Computed properties of YZn2Ge2 (P-3m1)

YZn2Ge2 was modelled from YAl2Ge2 (P-3m1) by replacing Al by Zn.

How was it computed?
The geometry is from r2SCAN (our DFT code, 500 eV cutoff) under symmetry constraints. Values from PBEsol (our DFT code) follow a separate relaxation.

Computing times, on virtual CPUs of a shared AMD EPYC server
Method | k-points | One run
r2SCAN (our DFT code) | 9×9×5 | 34 s on 1 CPU
PBEsol (our DFT code) | 9×9×5 | 23 s on 1 CPU
MS2 (GPAW) | 9×9×5 | not given
HSE06 (our DFT code) | 7×7×4 | 50 s on 2 CPUs
One run is the wall time to compute the 5-atom cell from scratch, at fixed geometry with those k-points, plus any analysis of its bands, orbitals and charges, which differs between methods.

The plasma energy is the unscreened one, from the bands' slopes on the Fermi surface, which was sampled on a fine grid of its own, and not on the k-mesh. It is not the plasmon's energy, which is shifted by transitions between bands. Among metals that have been measured, Drude fits to optical data mostly come within 10% of such values for simple and noble metals. They are up to about 40% lower for transition metals and their compounds, and lower still for strongly correlated ones. The mean over directions is a root mean square. The product ρλ of resistivity and mean free path follows from the Fermi surface alone, which was sampled on a fine grid of its own, and not on the k-mesh. It assumes one mean free path λ for all electrons, and gives neither ρ nor λ by itself. The smaller it is, the less resistivity a thin film's or wire's surfaces add. As a guide to real films it is rough: among metals that have been measured, fits to resistivity against thickness match it for some, and are larger for most, at times tenfold. The mean over directions is a harmonic one.

Where are the atoms?
The crystal is trigonal (P-3m1). Its primitive cell in extended XYZ format, in Å:
5
Lattice="4.1553 0 0 -2.0776 3.5986 0 0 0 6.7282" pbc="T T T"
Zn 0 2.399 2.429
Zn 2.078 1.2 4.299
Ge 0 2.399 5.015
Ge 2.078 1.2 1.713
Y 0 0 0

What does the calculation predict?
Method | Formation energy (eV/atom) | Volume per atom (Å³) | Drude plasma energy (mean over directions), in eV | Resistivity times mean free path, ρλ (mean over directions), in 10⁻¹⁶ Ω m²
r2SCAN | −0.435 | 20.12 | 5.29 | 14.1
PBEsol | −0.390 | 19.60 | 5.34 | 13.7

It has no band gap in r2SCAN, and the states at the Fermi level are mainly Ge p and Y d. It has none in HSE06 either. VdW-DF2 in the program VASP disagrees on the volume per atom, giving 22.61 Å³.

What is known of its stability?
At 0 K, PBEsol finds an imaginary vibration in a supercell of 160 atoms, which may only come from too few k-points.